Au2CuIn3Sn6 (P3m1)

The starting structure is that of AuSn (P6_3/mmc), with 1/2 of the Au replaced by In and 1/6 of the Au replaced by Cu in one ordered arrangement.

How was it computed?
We optimised the atoms and lattice with plane-wave PBEsol in GPAW, keeping the symmetry. For comparison we relaxed it with the machine-learned potential PET-OMat-S.

Computing times, on virtual CPUs of a shared server
Method | k-points | One run
PBEsol (GPAW) | 8×8×2 | 2.5 min on 4 CPUs
PET-OMat-S | n/a | under 1 s on 1 CPU
One run is the wall time to compute the 12-atom cell from scratch, at fixed geometry with those k-points, plus any analysis of its bands, orbitals and charges, which differs between methods.

The density of states is a broadened average over interpolated bands, and can be 20% or more from the value at the Fermi level itself. The k-mesh alone can make changes of about 3% in the density of states, so its trend here is hardly resolved.

Where are the atoms?
The crystal is trigonal, P3m1 (No. 156), with a = 4.367 Å, c = 17.741 Å. Its sites are Cu 1a (0, 0, 0.9890); In 1a (0, 0, 0.1414), 1a (0, 0, 0.5164), 1a (0, 0, 0.3281); Sn 1c (2/3, 1/3, 0.2311), 1b (1/3, 2/3, 0.0442), 1c (2/3, 1/3, 0.6160), 1b (1/3, 2/3, 0.4260), 1c (2/3, 1/3, 0.9198), 1b (1/3, 2/3, 0.7628); Au 1a (0, 0, 0.8424), 1a (0, 0, 0.6829).

What does the calculation predict?
Property | PBEsol | PET-OMat-S
Formation energy (eV/atom) | −0.047 | −0.031
Volume per atom (Å³) | 24.42 | 26.00
Bulk modulus (GPa) | n/a | 48
Density of states within 0.4 eV of E_F (states/eV per atom) | 0.44 | n/a

It has no band gap in PBEsol.

What is known of its stability?
At 0 K, PET-OMat-S finds no imaginary vibration in a supercell of 48 atoms.